Relaxed structures: Cu2ZnSnS4

In Cu2ZnSnS4, one Sn atom in 5 was replaced by Sc, Rh or Re. All runs used one cell of 40 atoms, in which the atoms and the lattice relaxed.

Cu2ZnSnS4 (I-42m), relaxed in HSE12s:
{"group": "I-42m", "cell": {"a": 5.434, "c": 10.995}, "sites": [["Cu", "4d", 0, 0.5, 0.25], ["S", "8i", 0.2463, 0.2463, 0.8712], ["Sn", "2b", 0, 0, 0.5], ["Zn", "2a", 0, 0, 0]]}

Sc substituting for Sn in Cu2ZnSnS4 (I-42m), 1 in 5, relaxed in r2SCAN:
{"group": "I-4", "cell": {"a": 12.098, "c": 10.819}, "sites": [["Cu", "2c", 0, 0.5, 0.25], ["Cu", "2d", 0, 0.5, 0.75], ["Cu", "8g", 0.0995, 0.8003, 0.7479], ["Cu", "8g", 0.0997, 0.8014, 0.252], ["S", "8g", 0.0458, 0.6512, 0.3671], ["S", "8g", 0.0488, 0.1454, 0.1334], ["S", "8g", 0.0518, 0.1564, 0.6318], ["S", "8g", 0.0534, 0.6489, 0.8672], ["S", "8g", 0.2442, 0.2529, 0.3669], ["Sc", "2b", 0, 0, 0.5], ["Sn", "8g", 0.1013, 0.2993, 0.9992], ["Zn", "2a", 0, 0, 0], ["Zn", "8g", 0.099, 0.2993, 0.5027]]}

Sc substituting for Sn in Cu2ZnSnS4 (I-42m), 1 in 5, relaxed in PBEsol:
{"group": "I-4", "cell": {"a": 12.021, "c": 10.713}, "sites": [["Cu", "2c", 0, 0.5, 0.25], ["Cu", "2d", 0, 0.5, 0.75], ["Cu", "8g", 0.0995, 0.8015, 0.2522], ["Cu", "8g", 0.0997, 0.8003, 0.7479], ["S", "8g", 0.0448, 0.6515, 0.3652], ["S", "8g", 0.0485, 0.1443, 0.1355], ["S", "8g", 0.0517, 0.1566, 0.6327], ["S", "8g", 0.0547, 0.6487, 0.8651], ["S", "8g", 0.2433, 0.2535, 0.3647], ["Sc", "2b", 0, 0, 0.5], ["Sn", "8g", 0.1012, 0.2992, 0.9991], ["Zn", "2a", 0, 0, 0], ["Zn", "8g", 0.0991, 0.2994, 0.5024]]}

Sc substituting for Sn in Cu2ZnSnS4 (I-42m), 1 in 5, relaxed in r2SCAN+rVV10:
{"group": "I-4", "cell": {"a": 12.051, "c": 10.767}, "sites": [["Cu", "2c", 0, 0.5, 0.25], ["Cu", "2d", 0, 0.5, 0.75], ["Cu", "8g", 0.0995, 0.8014, 0.252], ["Cu", "8g", 0.0997, 0.8002, 0.748], ["S", "8g", 0.0456, 0.6512, 0.3667], ["S", "8g", 0.0488, 0.1451, 0.1337], ["S", "8g", 0.0518, 0.1566, 0.6321], ["S", "8g", 0.0536, 0.6488, 0.8669], ["S", "8g", 0.2439, 0.2531, 0.3665], ["Sc", "2b", 0, 0, 0.5], ["Sn", "8g", 0.1014, 0.2993, 0.9991], ["Zn", "2a", 0, 0, 0], ["Zn", "8g", 0.099, 0.2995, 0.5026]]}

Sc substituting for Sn in Cu2ZnSnS4 (I-42m), 1 in 5, relaxed in HSE06:
{"group": "I-4", "cell": {"a": 12.171, "c": 10.891}, "sites": [["Cu", "2c", 0, 0.5, 0.25], ["Cu", "2d", 0, 0.5, 0.75], ["Cu", "8g", 0.0991, 0.8, 0.7481], ["Cu", "8g", 0.1004, 0.8017, 0.2519], ["S", "8g", 0.0475, 0.6508, 0.3691], ["S", "8g", 0.0493, 0.147, 0.1312], ["S", "8g", 0.0515, 0.6493, 0.8697], ["S", "8g", 0.0515, 0.1556, 0.6304], ["S", "8g", 0.2457, 0.252, 0.3697], ["Sc", "2b", 0, 0, 0.5], ["Sn", "8g", 0.1014, 0.2994, 0.9996], ["Zn", "2a", 0, 0, 0], ["Zn", "8g", 0.0989, 0.2993, 0.5031]]}

Rh substituting for Sn in Cu2ZnSnS4 (I-42m), 1 in 5, relaxed in r2SCAN:
{"group": "I-4", "cell": {"a": 12.035, "c": 10.768}, "sites": [["Cu", "2c", 0, 0.5, 0.25], ["Cu", "2d", 0, 0.5, 0.75], ["Cu", "8g", 0.0936, 0.8009, 0.7445], ["Cu", "8g", 0.1031, 0.8045, 0.2547], ["Rh", "2b", 0, 0, 0.5], ["S", "8g", 0.045, 0.6521, 0.3679], ["S", "8g", 0.0483, 0.1452, 0.1346], ["S", "8g", 0.0489, 0.1452, 0.6253], ["S", "8g", 0.0567, 0.6491, 0.8656], ["S", "8g", 0.2463, 0.2515, 0.3657], ["Sn", "8g", 0.0987, 0.2999, 0.9999], ["Zn", "2a", 0, 0, 0], ["Zn", "8g", 0.0994, 0.2946, 0.5027]]}

Rh substituting for Sn in Cu2ZnSnS4 (I-42m), 1 in 5, relaxed in PBEsol:
{"group": "I-4", "cell": {"a": 11.954, "c": 10.68}, "sites": [["Cu", "2c", 0, 0.5, 0.25], ["Cu", "2d", 0, 0.5, 0.75], ["Cu", "8g", 0.0942, 0.8013, 0.745], ["Cu", "8g", 0.1027, 0.8036, 0.2541], ["Rh", "2b", 0, 0, 0.5], ["S", "8g", 0.0435, 0.6527, 0.3662], ["S", "8g", 0.0477, 0.144, 0.1367], ["S", "8g", 0.0488, 0.1441, 0.626], ["S", "8g", 0.0584, 0.6487, 0.8633], ["S", "8g", 0.2452, 0.2515, 0.3637], ["Sn", "8g", 0.0983, 0.3001, 0.9999], ["Zn", "2a", 0, 0, 0], ["Zn", "8g", 0.0998, 0.2943, 0.503]]}

Rh substituting for Sn in Cu2ZnSnS4 (I-42m), 1 in 5, relaxed in r2SCAN+rVV10:
{"group": "I-4", "cell": {"a": 11.988, "c": 10.715}, "sites": [["Cu", "2c", 0, 0.5, 0.25], ["Cu", "2d", 0, 0.5, 0.75], ["Cu", "8g", 0.0936, 0.8008, 0.7446], ["Cu", "8g", 0.1031, 0.8044, 0.2545], ["Rh", "2b", 0, 0, 0.5], ["S", "8g", 0.0447, 0.6522, 0.3676], ["S", "8g", 0.0482, 0.1449, 0.1351], ["S", "8g", 0.049, 0.1454, 0.6252], ["S", "8g", 0.0569, 0.649, 0.8654], ["S", "8g", 0.2461, 0.2516, 0.3654], ["Sn", "8g", 0.0987, 0.2999, 0], ["Zn", "2a", 0, 0, 0], ["Zn", "8g", 0.0995, 0.2948, 0.5026]]}

Rh substituting for Sn in Cu2ZnSnS4 (I-42m), 1 in 5, relaxed in HSE06:
{"group": "I-4", "cell": {"a": 12.128, "c": 10.79}, "sites": [["Cu", "2c", 0, 0.5, 0.25], ["Cu", "2d", 0, 0.5, 0.75], ["Cu", "8g", 0.0933, 0.801, 0.7427], ["Cu", "8g", 0.103, 0.8061, 0.2565], ["Rh", "2b", 0, 0, 0.5], ["S", "8g", 0.0476, 0.6512, 0.3696], ["S", "8g", 0.0487, 0.1459, 0.6188], ["S", "8g", 0.0488, 0.1461, 0.1334], ["S", "8g", 0.0539, 0.6507, 0.8679], ["S", "8g", 0.2482, 0.749, 0.1329], ["Sn", "8g", 0.099, 0.2988, 0.0006], ["Zn", "2a", 0, 0, 0], ["Zn", "8g", 0.1005, 0.2982, 0.5]]}

Re substituting for Sn in Cu2ZnSnS4 (I-42m), 1 in 5, spin-polarized, relaxed in r2SCAN:
{"group": "I-4", "cell": {"a": 12.042, "c": 10.778}, "sites": [["Cu", "2c", 0, 0.5, 0.25], ["Cu", "2d", 0, 0.5, 0.75], ["Cu", "8g", 0.0961, 0.8022, 0.7458], ["Cu", "8g", 0.1014, 0.8025, 0.2539], ["Re", "2b", 0, 0, 0.5], ["S", "8g", 0.0451, 0.6516, 0.3684], ["S", "8g", 0.0478, 0.1452, 0.1339], ["S", "8g", 0.0488, 0.1444, 0.6233], ["S", "8g", 0.0556, 0.6498, 0.8651], ["S", "8g", 0.2464, 0.2516, 0.3656], ["Sn", "8g", 0.0989, 0.2996, 0.9996], ["Zn", "2a", 0, 0, 0], ["Zn", "8g", 0.1004, 0.2973, 0.5022]]}

Re substituting for Sn in Cu2ZnSnS4 (I-42m), 1 in 5, spin-polarized, relaxed in PBEsol:
{"group": "I-4", "cell": {"a": 11.97, "c": 10.683}, "sites": [["Cu", "2c", 0, 0.5, 0.25], ["Cu", "2d", 0, 0.5, 0.75], ["Cu", "8g", 0.0961, 0.8026, 0.746], ["Cu", "8g", 0.1015, 0.8017, 0.2536], ["Re", "2b", 0, 0, 0.5], ["S", "8g", 0.0437, 0.6521, 0.3668], ["S", "8g", 0.0471, 0.144, 0.136], ["S", "8g", 0.049, 0.1437, 0.6244], ["S", "8g", 0.0569, 0.6497, 0.8626], ["S", "8g", 0.2451, 0.2516, 0.3637], ["Sn", "8g", 0.0987, 0.2996, 0.9995], ["Zn", "2a", 0, 0, 0], ["Zn", "8g", 0.1008, 0.2974, 0.5026]]}

Re substituting for Sn in Cu2ZnSnS4 (I-42m), 1 in 5, spin-polarized, relaxed in r2SCAN+rVV10:
{"group": "I-4", "cell": {"a": 11.994, "c": 10.729}, "sites": [["Cu", "2c", 0, 0.5, 0.25], ["Cu", "2d", 0, 0.5, 0.75], ["Cu", "8g", 0.0959, 0.8022, 0.7459], ["Cu", "8g", 0.1016, 0.8023, 0.2538], ["Re", "2b", 0, 0, 0.5], ["S", "8g", 0.0448, 0.6517, 0.3682], ["S", "8g", 0.0476, 0.145, 0.1343], ["S", "8g", 0.049, 0.1446, 0.6237], ["S", "8g", 0.0558, 0.6498, 0.8648], ["S", "8g", 0.246, 0.2516, 0.3653], ["Sn", "8g", 0.099, 0.2996, 0.9996], ["Zn", "2a", 0, 0, 0], ["Zn", "8g", 0.1005, 0.2974, 0.5023]]}

Re substituting for Sn in Cu2ZnSnS4 (I-42m), 1 in 5, spin-polarized, relaxed in HSE12s:
{"group": "I-4", "cell": {"a": 12.117, "c": 10.928}, "sites": [["Cu", "2c", 0, 0.5, 0.25], ["Cu", "2d", 0, 0.5, 0.75], ["Cu", "8g", 0.0971, 0.8017, 0.7467], ["Cu", "8g", 0.1007, 0.8025, 0.2532], ["Re", "2b", 0, 0, 0.5], ["S", "8g", 0.0478, 0.6509, 0.3716], ["S", "8g", 0.0483, 0.1439, 0.62], ["S", "8g", 0.0488, 0.1474, 0.1298], ["S", "8g", 0.0535, 0.6503, 0.8697], ["S", "8g", 0.2489, 0.251, 0.3695], ["Sn", "8g", 0.099, 0.2997, 0.9997], ["Zn", "2a", 0, 0, 0], ["Zn", "8g", 0.1004, 0.2979, 0.5006]]}

Re substituting for Sn in Cu2ZnSnS4 (I-42m), 1 in 5, spin-polarized, relaxed in HSE06:
{"group": "I-4", "cell": {"a": 12.11, "c": 10.878}, "sites": [["Cu", "2c", 0, 0.5, 0.25], ["Cu", "2d", 0, 0.5, 0.75], ["Cu", "8g", 0.0969, 0.8018, 0.7465], ["Cu", "8g", 0.1009, 0.8025, 0.2534], ["Re", "2b", 0, 0, 0.5], ["S", "8g", 0.0471, 0.6511, 0.3705], ["S", "8g", 0.0483, 0.1439, 0.6211], ["S", "8g", 0.0485, 0.1468, 0.1312], ["S", "8g", 0.054, 0.6502, 0.8681], ["S", "8g", 0.2483, 0.2512, 0.3682], ["Sn", "8g", 0.099, 0.2996, 0.9997], ["Zn", "2a", 0, 0, 0], ["Zn", "8g", 0.1004, 0.2977, 0.5011]]}
